Crystal record: Ag7Ni (C2/m)

Ag7Ni was built from Ag7Cu (C2/m) by replacing Cu by Ni.

r2SCAN: meta-GGA DFT, gave the structure
HSE06: hybrid DFT, relaxed for itself
PBEsol: plane-wave DFT, relaxed for itself

Computing times, on virtual CPUs of a shared AMD EPYC server
Method | k-points | One run
r2SCAN | 13×13×4 | 84 s on 2 CPUs
PBEsol | 13×13×4 | 98 s on 1 CPU
r2SCAN+rVV10 | 13×13×4 | 54 s on 2 CPUs
HSE06 | 11×11×3 | 66 s on 8 CPUs
HISS | 11×11×3 | 62 s on 8 CPUs
One run is the wall time to compute the 8-atom cell from scratch, at fixed geometry with those k-points, plus any analysis of its bands, orbitals and charges, which differs between methods.

The properties listed below are for a state with no moment on Ni. HSE06 tends to make a metal's bands too wide and its moments too large, so a GGA is often nearer to measurement. The density of states is a broadened average over interpolated bands, and can be 20% or more from the value at the Fermi level itself.

Formation energy (eV/atom): r2SCAN gives 0.100, HSE06 gives 0.108, PBEsol gives 0.083
Volume per atom (Å³): r2SCAN gives 16.40, HSE06 gives 16.76, PBEsol gives 15.85
Bulk modulus (GPa): r2SCAN gives 112, PBEsol gives 128
Density of states at E_F (states/eV per atom): r2SCAN gives 0.38, HSE06 gives 0.28, PBEsol gives 0.40

It has no band gap in r2SCAN. It has none in HSE06 or HISS either.

At 0 K, PBEsol finds no imaginary vibration at the zone centre, though the machine-learned potential SevenNet-0 finds it unstable, with imaginary vibration in a supercell of 32 atoms (down to 36i cm⁻¹). In r2SCAN it is unstable against its elements.

The crystal is monoclinic (C2/m). Its primitive cell in JSON:
{"lattice_angstrom": [[4.7744, -1.4398, -0.0603], [4.7744, 1.4398, -0.0603], [-1.9656, 0.0, 9.5646]], "species": ["Ni", "Ag", "Ag", "Ag", "Ag", "Ag", "Ag", "Ag"], "fractional": [[0.0, 0.0, 0.0], [0.0, 0.0, 0.5], [0.2435, 0.2435, 0.3713], [0.7565, 0.7565, 0.6287], [0.2686, 0.2686, 0.8843], [0.7314, 0.7314, 0.1157], [0.4863, 0.4863, 0.2324], [0.5137, 0.5137, 0.7676]]}